Relaxed structures: TaW2

Films of TaW2 with (001) faces were cut to different thicknesses. Each has the bulk's composition, and bare surfaces. Indices refer to the conventional cell of the ordered crystal (Fmmm). On the cubic axes of the simpler crystal in which Ta and W aren't told apart, (001) is of the type {110}. The in-plane lattice was held at the bulk's, and all atoms relaxed.

The (001) surface of TaW2 (Fmmm), 6.8 Å film, relaxed in PBE:
3
Lattice="2.7955 0 0 -0.9459 2.6307 0 0 0 17.6082" pbc="T T F"
W 0.925 1.315 6.554
Ta 0 0 8.804
W 0.925 1.315 11.054

The (001) surface of TaW2 (Fmmm), 13.6 Å film, relaxed in PBE:
6
Lattice="2.7955 0 0 -0.9459 2.6307 0 0 0 24.4222" pbc="T T F"
W 0.925 1.315 6.577
Ta 0 0 8.799
W 0.925 1.315 11.113
W 0 0 13.309
Ta 0.925 1.315 15.623
W 0 0 17.846

The (001) surface of TaW2 (Fmmm), 20.4 Å film, relaxed in PBE:
9
Lattice="2.7955 0 0 -0.9459 2.6307 0 0 0 31.2362" pbc="T T F"
W 0.925 1.315 6.574
Ta 0 0 8.798
W 0.925 1.315 11.108
W 0 0 13.31
Ta 0.925 1.315 15.618
W 0 0 17.926
W 0.925 1.315 20.128
Ta 0 0 22.438
W 0.925 1.315 24.662
